Ca3Mg4 (P63/m)

The starting structure is a calculated one from the Open Quantum Materials Database.

Method
The geometry is from r2SCAN (our DFT code, 500 eV cutoff) under symmetry constraints. Single-point runs followed with the hybrid HSE06 (our DFT code). Values from PBEsol (our DFT code) and the machine-learned potential PET-OMat-S follow a separate relaxation.

Computing times, on virtual CPUs of a shared AMD EPYC server
Method | k-points | One run
r2SCAN (our DFT code) | 4×4×6 | 70 s on 1 CPU
r2SCAN (VASP) | 4×4×6 | not given
PBEsol (our DFT code) | 4×4×6 | 38 s on 1 CPU
r2SCAN-L (VASP) | 4×4×6 | not given
rMS-RPBEl (VASP) | 4×4×6 | not given
r2SCAN (our DFT code, second run) | 4×4×6 | 44 s on 1 CPU
HSE06 (our DFT code) | 4×4×6 | 1.7 min on 8 CPUs
PET-OMat-S | n/a | under 1 s on 1 CPU
One run is the wall time to compute the 14-atom cell from scratch, at fixed geometry with those k-points, plus any analysis of its bands, orbitals and charges, which differs between methods.

HSE06 tends to make a metal's bands too wide and its moments too large, so a GGA is often nearer to measurement. The density of states is a broadened average over interpolated bands, and can be 20% or more from the value at the Fermi level itself.

Structure
The crystal is hexagonal, P63/m (No. 176), with a = 9.517 Å, c = 5.453 Å. Its sites are Mg 2c (1/3, 2/3, 1/4), 6h (0.1706, 0.2166, 1/4); Ca 6h (0.4500, 0.0918, 1/4).

Stability
At 0 K, PBEsol finds no imaginary vibration at the zone centre.

Properties
Property | r2SCAN | HSE06 | PBEsol | PET-OMat-S
Formation energy (eV/atom) | −0.015 | n/a | −0.028 | −0.021
Volume per atom (Å³) | 30.55 | n/a | 29.61 | 30.33
Bulk modulus (GPa) | n/a | n/a | 25 | 24
Density of states within 0.4 eV of E_F (states/eV per atom) | 0.73 | 0.62 | 0.82 | n/a
Shear modulus (GPa) | n/a | n/a | 5 | 7
Highest phonon at Γ (cm⁻¹) | n/a | n/a | 205 | 198

It has no band gap in r2SCAN, and the states at the Fermi level are mainly Mg p and Ca d. It has none in HSE06 either.